Computed properties of InAlB2Sb2P2 (Pmm2)

This crystal was derived from InAlB2P4 (Pmm2; itself made from InP by substitution) by replacing 50% of the P by Sb in an ordered pattern.

Method
r2SCAN: meta-GGA DFT (our DFT code), gave the structure
HSE06: hybrid DFT (our DFT code), relaxed for itself

Computing times, on virtual CPUs of a shared Intel Xeon server
Method | k-points | One run
r2SCAN (our DFT code) | 11×5×7 | 3.2 min on 1 CPU
r2SCAN+SOC (our DFT code) | 11×5×7 | 4.1 min on 2 CPUs
M06-SX (VASP) | 6×3×4 | not given
HSE06 (our DFT code) | 10×5×7 | 2.4 min on 8 CPUs
One run is the wall time to compute the 8-atom cell from scratch, at fixed geometry with those k-points, plus any analysis of its bands, orbitals and charges, which differs between methods.

The cell's proportions changed by 25% as it relaxed. A machine-learned potential finds that this structure, once disturbed, distorts and gains at least 22 meV per atom. The formation energy's elemental references include orthorhombic P. HSE06 tends to make a metal's bands too wide and its moments too large, so a GGA is often nearer to measurement. The density of states is a broadened average over interpolated bands, and can be 20% or more from the value at the Fermi level itself.

Structure
The crystal is orthorhombic (Pmm2). Its primitive cell in JSON:
{"lattice_angstrom": [[3.3062, 0.0, 0.0], [0.0, 8.2146, 0.0], [0.0, 0.0, 5.8877]], "species": ["B", "B", "Al", "Sb", "Sb", "P", "P", "In"], "fractional": [[0.5, 0.7651, 0.4729], [0.5, 0.2349, 0.4729], [0.0, 0.0, 0.0601], [0.5, 0.0, 0.6951], [0.5, 0.5, 0.6528], [0.0, 0.7696, 0.2902], [0.0, 0.2304, 0.2902], [0.0, 0.5, 0.0657]]}

Stability
At 0 K, r2SCAN finds no imaginary vibration at the zone centre, though the machine-learned potential PET-MAD-S 1.6 finds it unstable against strain. In r2SCAN it is unstable against its elements.

Properties
Formation energy (eV/atom): r2SCAN gives 0.106, HSE06 gives 0.125
Volume per atom (Å³): r2SCAN gives 19.99, HSE06 gives 19.72
Density of states within 0.4 eV of E_F (states/eV per atom): r2SCAN gives 0.31, HSE06 gives 0.25

It has no band gap in r2SCAN. It has none in HSE06 either. GAM in the program VASP disagrees on the formation energy, giving 0.423 eV/atom.